BaSiTe3 (C2/m)

BaSiTe3 was built from BaSiSe3 (C2/m) by replacing Se by Te.

Structure relaxed by HSE06 in our DFT code. Relaxed separately: r2SCAN (our DFT code) and the machine-learned potential PET-OMat-S.

Computing times, on virtual CPUs of a shared AMD EPYC server
Method | k-points | One run
HSE06 (our DFT code) | 4×4×5 | 64 s on 6 CPUs
HSE06 (VASP) | 2×2×3 | not given
r2SCAN (our DFT code) | 4×4×5 | 97 s on 1 CPU
GLLB-SC (GPAW) | 4×4×5 | not given
DD-RSH-CAM (VASP) | 2×2×3 | not given
PET-OMat-S | n/a | under 1 s on 1 CPU
One run is the wall time to compute the 10-atom cell from scratch, at fixed geometry with those k-points, plus any analysis of its bands, orbitals and charges, which differs between methods. One run of DD-RSH-CAM (VASP) leaves out the run for its permittivity. Semilocal runs correct the energies, forces and stresses of HSE06 (VASP) for a coarse k-mesh, and a single run's time leaves them out.

A machine-learned potential finds that this structure, once disturbed, distorts and gains at least 9 meV per atom. Spin-orbit coupling is left out of the properties listed below, though the crystal holds Te.

The crystal is monoclinic (C2/m). Its primitive cell in fractional coordinates:
a, b, c = 8.086, 8.086, 5.738 Å; α, β, γ = 93.55°, 93.55°, 78.18°
Si 0.6647 0.3353 0
Si 0.3353 0.6647 0
Te 0.3956 0.3956 0.2246
Te 0.6044 0.6044 0.7754
Te 0.9235 0.3428 0.2474
Te 0.0765 0.6572 0.7526
Te 0.6572 0.0765 0.7526
Te 0.3428 0.9235 0.2474
Ba 0.1849 0.1849 0.7709
Ba 0.8151 0.8151 0.2291

Property | Method and value
Band gap (eV) | HSE06 gives 1.68, r2SCAN gives 1.22
Formation energy (eV/atom) | HSE06 gives −0.863, r2SCAN gives −0.885, PET-OMat-S gives −0.725
Volume per atom (Å³) | HSE06 gives 36.61, r2SCAN gives 36.61, PET-OMat-S gives 37.73
Harmonic-mean electron mass (m_e) | HSE06 gives 0.703, r2SCAN gives 0.690
Harmonic-mean hole mass (m_e) | HSE06 gives 0.48, r2SCAN gives 0.50
Highest TO phonon at Γ (cm⁻¹) | PET-OMat-S gives 373

In HSE06 the gap is direct; the valence edge is mainly Te p; the conduction edge is mainly Te p and Si s. PBEsol in our DFT code disagrees on the band gap, giving 0.60 eV.

At 0 K, PBEsol in our DFT code finds it unstable against strain.